Trigonal Na5LiSbAs from first principles

Na5LiSbAs was modelled from K5LiSb2 (R-3m) by replacing 50% of the Sb by As in an ordered pattern, then replacing K by Na.

How was it computed?
HSE06: hybrid DFT (VASP), gave the structure
r2SCAN: meta-GGA DFT (VASP), relaxed for itself
PET-OMat-S: machine-learned potential, relaxed for itself
LAK: meta-GGA DFT (VASP), at the HSE06 geometry

Computing times, on virtual CPUs of a shared Intel Xeon server
Method | k-points | One run
HSE06 (VASP) | 3×3×3 | 5.3 min on 6 CPUs
r2SCAN (VASP) | 9×9×9 | 6 min on 2 CPUs
LAK (VASP) | 9×9×9 | 9.4 min on 2 CPUs
PET-OMat-S | n/a | under 1 s on 1 CPU
One run is the wall time to compute the 8-atom cell from scratch, at fixed geometry with those k-points, plus any analysis of its bands, orbitals and charges, which differs between methods. Semilocal runs correct the energies, forces and stresses of HSE06 (VASP) for a coarse k-mesh, and a single run's time leaves them out.

Spin-orbit coupling is left out of the properties listed below, though the crystal holds Sb. The HSE06 k-mesh is coarse, which can put its gap about 0.05 eV off.

What does the calculation predict?
Band gap (eV): HSE06 gives 0.52, r2SCAN gives 0.52, LAK gives 0.69
Formation energy (eV/atom): HSE06 gives −0.463, r2SCAN gives −0.530, PET-OMat-S gives −0.397
Volume per atom (Å³): HSE06 gives 26.04, r2SCAN gives 25.85, PET-OMat-S gives 26.48
Bulk modulus (GPa): PET-OMat-S gives 18

In HSE06 the conduction edge is mainly Na s, Sb s and As s. PBEsol in the program VASP disagrees on the band gap, giving 0.00 eV. Local-orbital PBEsol in the program SIESTA disagrees on the band gap, giving 0.02 eV.

What is known of its stability?
At 0 K, PET-OMat-S finds no imaginary vibration in a supercell of 32 atoms.

Where are the atoms?
Trigonal, R3m (No. 160, hexagonal axes), with a = 5.179 Å, c = 26.899 Å
Li 3a (0, 0, 0.5046)
Na 3a (0, 0, 0.0006), 3a (0, 0, 0.8861), 3a (0, 0, 0.1165), 3a (0, 0, 0.7099), 3a (0, 0, 0.2812)
As 3a (0, 0, 0.5942)
Sb 3a (0, 0, 0.4068)